Computed properties of Ba6TiO8 (Fm-3m)

Ba6TiO8 was derived from Ba6ZrO8 (Fm-3m) by replacing Zr by Ti.

The geometry is from HSE06 (VASP, 520 eV cutoff) under symmetry constraints. Values from r2SCAN (VASP) and the machine-learned potential SevenNet-l3i5 follow a separate relaxation.

Computing times, on virtual CPUs of a shared Intel Xeon server
Method | k-points | One run
HSE06 (VASP) | 2×2×2 | not given
r2SCAN (VASP) | 5×5×5 | not given
TASK (GPAW) | 5×5×5 | 7.6 min on 6 CPUs
G0W0@HSE06 (VASP) | 2×2×2 | not given
evGW@r2SCAN (VASP) | 2×2×2 | not given
G0W0+BSE (VASP) | 4×4×4 | not given
SevenNet-l3i5 | n/a | under 1 s on 1 CPU
One run is the wall time to compute the 15-atom cell from scratch, at fixed geometry with those k-points, plus any analysis of its bands, orbitals and charges, which differs between methods. Semilocal runs correct the energies, forces and stresses of HSE06 (VASP) for a coarse k-mesh, and a single run's time leaves them out. The time of a method with +BSE in its name includes its semilocal bands and screening, but not the run whose gap it borrows.

A machine-learned potential finds that this structure, once disturbed, distorts and gains at least 28 meV per atom. The HSE06 k-mesh is coarse, which can put its gap about 0.05 eV off.

The crystal is cubic (Fm-3m). Its primitive cell in extended XYZ format, in Å:
15
Lattice="3.7549 5.3102 -3.7549 3.7549 5.3102 3.7549 7.5097 0 0" pbc="T T T"
O 3.755 2.655 0
O 11.265 7.965 0
O 5.203 5.31 -2.307
O 9.816 5.31 2.307
O 5.203 5.31 2.307
O 9.816 5.31 -2.307
O 7.51 2.048 0
O 7.51 8.572 0
Ti 0 0 0
Ba 1.877 2.655 -1.877
Ba 5.632 2.655 -1.877
Ba 5.632 2.655 1.877
Ba 1.877 2.655 1.877
Ba 3.755 5.31 0
Ba 3.755 0 0

At 0 K, PBEsol in the program VASP finds no imaginary vibration at the zone centre, though SevenNet-l3i5 finds it unstable, with imaginary vibration at the zone centre (down to 122i cm⁻¹).

Property | HSE06 | r2SCAN | SevenNet-l3i5
Band gap (eV) | 3.37 | 2.40 | n/a
Formation energy (eV/atom) | −2.754 | −2.930 | −2.596
Volume per atom (Å³) | 19.96 | 20.14 | 21.01
Bulk modulus (GPa) | 83 | 83 | 72

In HSE06 the gap is direct; the valence edge is mainly O p; the conduction edge is mainly O p and Ba d. evGW@r2SCAN tends to overestimate gaps. The self-consistent evGW@r2SCAN in the program VASP gives a band gap of 3.41 eV. Excitons were added by the Bethe-Salpeter equation (G0W0+BSE, in VASP), on r2SCAN bands moved rigidly to the gap of G0W0@HSE06. The equation's k-mesh and limited bands can put its refractive index 5% off, or 10% near the absorption edge. Too narrow a borrowed gap puts the excitons too low by as much, and an index too high. In G0W0+BSE, the mean refractive index at 589 nm is 2.07.